Relaxed structures: In2GaAlO6

Biaxial strain was applied to In2GaAlO6 in the (10-10) plane. Positive strain is tensile. The atoms and the rest of the lattice relaxed, so that the only stress is the imposed one.

In2GaAlO6 (R3), +1.5% biaxial strain in the (10-10) plane, relaxed in PBEsol:
10
Lattice="4.6495 2.6552 1.4818 4.6495 -2.6552 1.4818 4.659 0 -2.9929" pbc="T T T"
O 8.142 -0.827 -1.497
O 5.777 1.208 -1.525
O 5.773 -1.943 -0.258
In 2.003 -0.009 0.009
In 4.992 -0.011 -0.023
Al 9.067 -0.002 -0.008
Ga 11.969 0.003 -0.038
O 8.149 1.734 0.022
O 8.142 -0.9 1.421
O 5.776 0.748 1.751

In2GaAlO6 (R3), +3% biaxial strain in the (10-10) plane, relaxed in PBEsol:
10
Lattice="4.7146 2.6944 1.4529 4.7146 -2.6944 1.4528 4.7353 0 -2.9698" pbc="T T T"
O 8.265 -0.835 -1.501
O 5.865 1.23 -1.521
O 5.853 -1.968 -0.26
Ga 12.14 0.004 -0.082
In 2.039 -0.018 0.017
In 5.052 -0.022 -0.048
Al 9.211 -0.008 -0.02
O 8.273 1.767 -0.001
O 8.263 -0.909 1.385
O 5.863 0.759 1.711

In2GaAlO6 (R3), +4.5% biaxial strain in the (10-10) plane, relaxed in PBEsol:
10
Lattice="4.7787 2.7337 1.4217 4.7787 -2.7336 1.4216 4.8135 -0.0001 -2.9526" pbc="T T T"
O 8.39 -0.839 -1.513
O 5.952 1.249 -1.521
O 5.928 -1.994 -0.265
In 5.113 -0.033 -0.075
Ga 12.313 0.003 -0.138
In 2.074 -0.026 0.022
Al 9.357 -0.018 -0.037
O 8.392 1.806 -0.031
O 8.383 -0.914 1.342
O 5.953 0.767 1.67

In2GaAlO6 (R3), +4.5% biaxial strain in the (10-10) plane, other dimensions held, relaxed in PBEsol:
10
Lattice="4.7902 2.7336 1.5103 4.7902 -2.7336 1.5103 4.7902 0 -3.0206" pbc="T T T"
O 8.382 -0.838 -1.509
O 5.94 1.234 -1.529
O 5.94 -2.002 -0.246
In 2.061 -0.02 0.016
In 5.12 -0.023 -0.016
Al 9.357 -0.014 0.021
Ga 12.319 0.003 -0.025
O 8.39 1.813 0.045
O 8.392 -0.913 1.461
O 5.952 0.76 1.782
